Relaxed structures: Si15C

One point defect at a time was put into Si15C: Si vacancy (site 5 of 7); C interstitial; Cu interstitial. The perfect cell has 32 atoms. Its lattice was held, and the atoms relaxed.

Si15C (Cmm2), relaxed in r2SCAN (VASP):
{"group": "Cmm2", "cell": {"a": 7.501, "b": 14.965, "c": 5.294}, "sites": [["C", "2a", 0, 0, 0.0013], ["Si", "2b", 0, 0.5, 0.9983], ["Si", "4c", 0.25, 0.25, 0.2617], ["Si", "4d", 0.2181, 0, 0.2154], ["Si", "4e", 0, 0.1089, 0.791], ["Si", "4e", 0, 0.2496, 0.0003], ["Si", "4e", 0, 0.377, 0.7312], ["Si", "8f", 0.2359, 0.1194, 0.5003]]}

Si15C (Cmm2), relaxed in PBEsol (VASP):
{"group": "Cmm2", "cell": {"a": 7.491, "b": 14.937, "c": 5.289}, "sites": [["C", "2a", 0, 0, 0.9982], ["Si", "2b", 0, 0.5, 0.0007], ["Si", "4c", 0.25, 0.25, 0.7378], ["Si", "4d", 0.2168, 0, 0.7859], ["Si", "4e", 0, 0.1087, 0.2058], ["Si", "4e", 0, 0.2503, 0.0003], ["Si", "4e", 0, 0.3774, 0.2714], ["Si", "8f", 0.2342, 0.1191, 0.4996]]}

A neutral C interstitial in Si15C (Cmm2), 32-atom cell, relaxed in r2SCAN (VASP):
{"group": "C2", "cell": {"a": 15.003, "b": 10.588, "c": 8.37, "beta": 116.62}, "sites": [["C", "2a", 0, 0.4999, 0], ["C", "4c", 0.0495, 0.9986, 0.0654], ["Si", "2b", 0, 0.3639, 0.5], ["Si", "2b", 0, 0.8708, 0.5], ["Si", "4c", 0.0532, 0.6083, 0.2125], ["Si", "4c", 0.0544, 0.2426, 0.762], ["Si", "4c", 0.0577, 0.758, 0.7655], ["Si", "4c", 0.0725, 0.1004, 0.2625], ["Si", "4c", 0.1024, 0.3883, 0.998], ["Si", "4c", 0.1204, 0.5012, 0.4915], ["Si", "4c", 0.133, 0.9964, 0.5309], ["Si", "4c", 0.1344, 0.8954, 0.0132], ["Si", "4c", 0.181, 0.25, 0.2433], ["Si", "4c", 0.1812, 0.6379, 0.7416], ["Si", "4c", 0.1824, 0.7486, 0.243], ["Si", "4c", 0.1917, 0.1325, 0.773], ["Si", "4c", 0.231, 0.5023, 0.9821], ["Si", "4c", 0.2481, 0.3716, 0.4979]]}

A neutral C interstitial in Si15C (Cmm2), 32-atom cell, relaxed in PBEsol (VASP):
{"group": "C2", "cell": {"a": 14.981, "b": 10.577, "c": 8.355, "beta": 116.63}, "sites": [["C", "2a", 0, 0.4997, 0], ["C", "4c", 0.0496, 0.9988, 0.0656], ["Si", "2b", 0, 0.3628, 0.5], ["Si", "2b", 0, 0.8704, 0.5], ["Si", "4c", 0.0527, 0.607, 0.2116], ["Si", "4c", 0.0534, 0.242, 0.7627], ["Si", "4c", 0.0568, 0.7587, 0.7667], ["Si", "4c", 0.073, 0.098, 0.2652], ["Si", "4c", 0.1015, 0.388, 0.9981], ["Si", "4c", 0.1201, 0.5015, 0.4919], ["Si", "4c", 0.1343, 0.996, 0.5366], ["Si", "4c", 0.1347, 0.8965, 0.0132], ["Si", "4c", 0.1799, 0.2494, 0.2433], ["Si", "4c", 0.1805, 0.6401, 0.74], ["Si", "4c", 0.1812, 0.7488, 0.2423], ["Si", "4c", 0.1926, 0.1344, 0.7767], ["Si", "4c", 0.2292, 0.5024, 0.9793], ["Si", "4c", 0.248, 0.3717, 0.498]]}

A neutral Cu interstitial in Si15C (Cmm2), 32-atom cell, relaxed in r2SCAN (VASP):
33
Lattice="3.7506 -7.4825 0 7.5013 0 5.2939 -7.5013 0 5.2939" pbc="T T T"
Si 1.897 -3.739 1.394
Si 5.527 -5.698 2.63
Si 1.778 -1.773 2.63
Si 1.984 -5.697 2.655
Si -1.774 -1.773 2.656
Si 0.004 -5.64 3.876
Si 7.5 -5.59 3.926
Si 3.752 -1.893 3.926
Si -3.754 -1.843 3.876
Si 3.771 -5.868 4.175
Si 0.018 -1.63 4.169
C 11.192 -7.473 5.271
Si -3.752 -3.755 5.28
Si 3.75 -3.805 5.337
Si 0.002 -3.727 5.28
Si 7.502 -3.678 5.337
Si -3.751 0 5.28
C 0.06 -0.009 5.271
Si 3.751 0 5.306
Si -2.164 -7.477 6.381
Si 9.597 -7.476 6.43
Si -1.587 -0.006 6.381
Si 1.655 -0.006 6.43
Si -1.875 -3.741 6.659
Si 1.854 -3.743 6.688
Si 5.626 -3.741 6.712
Cu -3.751 0 7.721
Si 1.973 -5.71 7.924
Si -1.777 -1.784 7.924
Si 1.767 -1.785 7.949
Si 5.525 -5.709 7.95
Si 3.733 -5.852 9.463
Si -0.02 -1.614 9.469

A neutral Cu interstitial in Si15C (Cmm2), 32-atom cell, relaxed in PBEsol (VASP):
33
Lattice="3.7453 -7.4686 0 7.4906 0 5.2887 -7.4906 0 5.2887" pbc="T T T"
Si 1.901 -3.73 1.399
Si 5.513 -5.695 2.626
Si 1.77 -1.757 2.625
Si 1.994 -5.69 2.654
Si -1.761 -1.761 2.654
Si 0.004 -5.635 3.86
Si 7.489 -5.572 3.918
Si 3.747 -1.897 3.918
Si -3.75 -1.834 3.86
Si 3.769 -5.864 4.182
Si 0.021 -1.625 4.176
C 11.173 -7.457 5.264
Si 3.743 -3.799 5.338
Si -3.746 -3.739 5.269
Si 0 -3.729 5.269
Si 7.493 -3.67 5.338
Si -3.745 0 5.281
C 0.063 -0.012 5.264
Si 3.745 0 5.301
Si -2.173 -7.46 6.361
Si 9.59 -7.46 6.415
Si -1.573 -0.008 6.361
Si 1.646 -0.009 6.415
Si -1.873 -3.734 6.655
Si 1.844 -3.739 6.688
Si 5.618 -3.734 6.715
Cu -3.745 0 7.721
Si 1.976 -5.711 7.914
Si 5.506 -5.707 7.943
Si -1.768 -1.774 7.914
Si 1.752 -1.778 7.943
Si 3.724 -5.843 9.465
Si -0.024 -1.605 9.471
